Relaxed structures: YNi2B2C

One point defect at a time was put into YNi2B2C: B vacancy; Ni vacancy; B interstitial. The perfect cell has 30 atoms. Its lattice was held, and the atoms relaxed.

A neutral Ni vacancy in YNi2B2C (I4/mmm), 30-atom cell, relaxed in PBEsol:
{"group": "I-4", "cell": {"a": 7.831, "c": 10.325}, "sites": [["B", "4e", 0, 0, 0.355], ["B", "8g", 0.098, 0.6986, 0.8599], ["B", "8g", 0.1054, 0.7097, 0.1487], ["C", "2b", 0, 0, 0.5], ["C", "8g", 0.0975, 0.6957, 0.0058], ["Ni", "2d", 0, 0.5, 0.75], ["Ni", "8g", 0.1003, 0.1981, 0.2483], ["Ni", "8g", 0.1003, 0.2034, 0.7482], ["Y", "2a", 0, 0, 0], ["Y", "8g", 0.1017, 0.7019, 0.4969]]}

A neutral B interstitial in YNi2B2C (I4/mmm), 30-atom cell, relaxed in PBEsol:
{"group": "I4", "cell": {"a": 7.831, "c": 10.325}, "sites": [["B", "2a", 0, 0, 0.0655], ["B", "2a", 0, 0, 0.347], ["B", "2a", 0, 0, 0.9067], ["B", "8c", 0.098, 0.699, 0.5498], ["B", "8c", 0.0991, 0.6981, 0.8353], ["C", "2a", 0, 0, 0.2042], ["C", "8c", 0.1001, 0.6986, 0.6925], ["Ni", "4b", 0, 0.5, 0.4422], ["Ni", "8c", 0.0986, 0.2017, 0.4441], ["Ni", "8c", 0.1059, 0.2102, 0.939], ["Y", "2a", 0, 0, 0.6765], ["Y", "8c", 0.1009, 0.6997, 0.1932]]}
